Relaxed structures: Ga2SbAs

Sheets with different numbers of (001) layers were taken from layered Ga2SbAs, stacked as in the bulk. Each sheet stands free in vacuum, and its atoms and in-plane lattice relaxed.

Ga2SbAs (P4mm), relaxed in PBE+D3(BJ) (VASP):
{"group": "P4mm", "cell": {"a": 4.341, "c": 4.663}, "sites": [["As", "1b", 0.5, 0.5, 0.6677], ["Ga", "2c", 0, 0.5, 0.9857], ["Sb", "1a", 0, 0, 0.3608]]}

A sheet of Ga2SbAs (P4mm), 1 layer, relaxed in PBE+D3(BJ) (VASP):
4
Lattice="4.1059 0 0 0 4.1059 0 0 0 16.2322" pbc="T T F"
Sb 0 0 6.398
Ga 2.053 0 8.25
Ga 0 2.053 8.25
As 2.053 2.053 9.832

A sheet of Ga2SbAs (P4mm), 2 layers, relaxed in PBE+D3(BJ) (VASP):
8
Lattice="4.217 0 0 0 4.217 0 0 0 20.8955" pbc="T T F"
Sb 0 0 6.375
Ga 2.109 0 8.145
Ga 0 2.109 8.145
As 2.109 2.109 9.722
Sb 0 0 11.172
Ga 2.109 0 13.011
Ga 0 2.109 13.011
As 2.109 2.109 14.532

A sheet of Ga2SbAs (P4mm), 3 layers, relaxed in PBE+D3(BJ) (VASP):
12
Lattice="4.2429 0 0 0 4.2429 0 0 0 25.5589" pbc="T T F"
Sb 0 0 6.3
Ga 2.121 0 8.058
Ga 0 2.121 8.058
As 2.121 2.121 9.618
Sb 0 0 11.062
Ga 2.121 0 12.873
Ga 0 2.121 12.873
As 2.121 2.121 14.409
Sb 0 0 15.982
Ga 2.121 0 17.802
Ga 0 2.121 17.802
As 2.121 2.121 19.315
